Relaxed structures: BaPbCuO3

In BaPbCuO3 at 2.5 GPa, every Cu atom was replaced by Ni or Zn. Each began in the structure of BaPbCuO3, and the atoms and the lattice relaxed at 2.5 GPa within its symmetry.

BaPbNiO3 (Imm2), at 2.5 GPa, relaxed in PBEsol (VASP):
{"group": "Imm2", "cell": {"a": 3.71, "b": 3.827, "c": 12.803}, "sites": [["Ba", "2b", 0, 0.5, 0.35], ["Ni", "2b", 0, 0.5, 0.0005], ["O", "2a", 0, 0, 0.0078], ["O", "2b", 0, 0.5, 0.1464], ["O", "2b", 0, 0.5, 0.8537], ["Pb", "2b", 0, 0.5, 0.6415]]}

BaPbZnO3 (Imm2), at 2.5 GPa, relaxed in PBEsol (VASP):
{"group": "Imm2", "cell": {"a": 3.494, "b": 4.187, "c": 13.157}, "sites": [["Ba", "2b", 0, 0.5, 0.3458], ["O", "2a", 0, 0, 0.0079], ["O", "2b", 0, 0.5, 0.148], ["O", "2b", 0, 0.5, 0.8554], ["Pb", "2b", 0, 0.5, 0.6416], ["Zn", "2b", 0, 0.5, 0.0012]]}
